Y2ScInF12 (I-42m)

Y2ScInF12 was derived from YScF6 (C2; itself made from ScF3 by substitution) by replacing 50% of the Sc by In in an ordered pattern.

Method
PBEsol: plane-wave DFT, gave the structure
HSE03: hybrid DFT, at the PBEsol geometry
SevenNet-l3i5+D3(BJ): machine-learned potential, relaxed for itself

Computing times, on virtual CPUs of a shared Intel Xeon (Granite Rapids) server
Method | k-points | One run
PBEsol | 4×4×4 | 76 s on 1 CPU
r2SCAN | 4×4×4 | 71 s on 1 CPU
HSE03 | 2×3×2 | 3.3 min on 2 CPUs
SevenNet-l3i5+D3(BJ) | n/a | under 1 s on 1 CPU
One run is the wall time to compute the 16-atom cell from scratch, at fixed geometry with those k-points, plus any analysis of its bands, orbitals and charges, which differs between methods.

A machine-learned potential finds that this structure, once disturbed, distorts and gains at least 10 meV per atom. The relaxed crystal lies within 0.1 Å of the higher symmetry I4/mmm. In a test of crystals so near a higher symmetry, about one in twenty had stopped over 1 meV per atom short of its minimum.

Structure
The crystal is tetragonal (I-42m). Its primitive cell in extended XYZ format, in Å:
16
Lattice="0 5.9707 0 -5.9707 0 -0.0018 -2.9878 -2.9854 8.3997" pbc="T T T"
F -2.986 2.985 2.201
F -5.971 0 2.149
F -1.493 4.478 0.014
F -4.478 1.493 0.013
F -4.452 4.451 4.198
F -1.521 1.52 4.199
F -2.987 2.985 6.198
F -5.973 0 6.248
F -1.521 4.451 4.2
F -4.452 1.52 4.2
F -4.481 -1.493 8.385
F -7.466 1.493 8.384
In -5.972 0 4.199
Sc -2.987 2.985 4.199
Y -2.988 2.985 8.37
Y -2.985 2.985 0.028

Properties
Property | Method and value
Band gap (eV) | PBEsol gives 5.50, HSE03 gives 7.57
Formation energy (eV/atom) | PBEsol gives −3.644, SevenNet-l3i5+D3(BJ) gives −3.685
Volume per atom (Å³) | PBEsol gives 18.72, SevenNet-l3i5+D3(BJ) gives 19.26
Mean static permittivity | PBEsol gives 8.4
Harmonic-mean electron mass (m_e) | PBEsol gives 0.961

In PBEsol the gap is direct in this ordered cell; the valence edge is mainly F p.

Stability
At 0 K, PBEsol finds it unstable, with imaginary vibration at the zone centre (down to 90i cm⁻¹).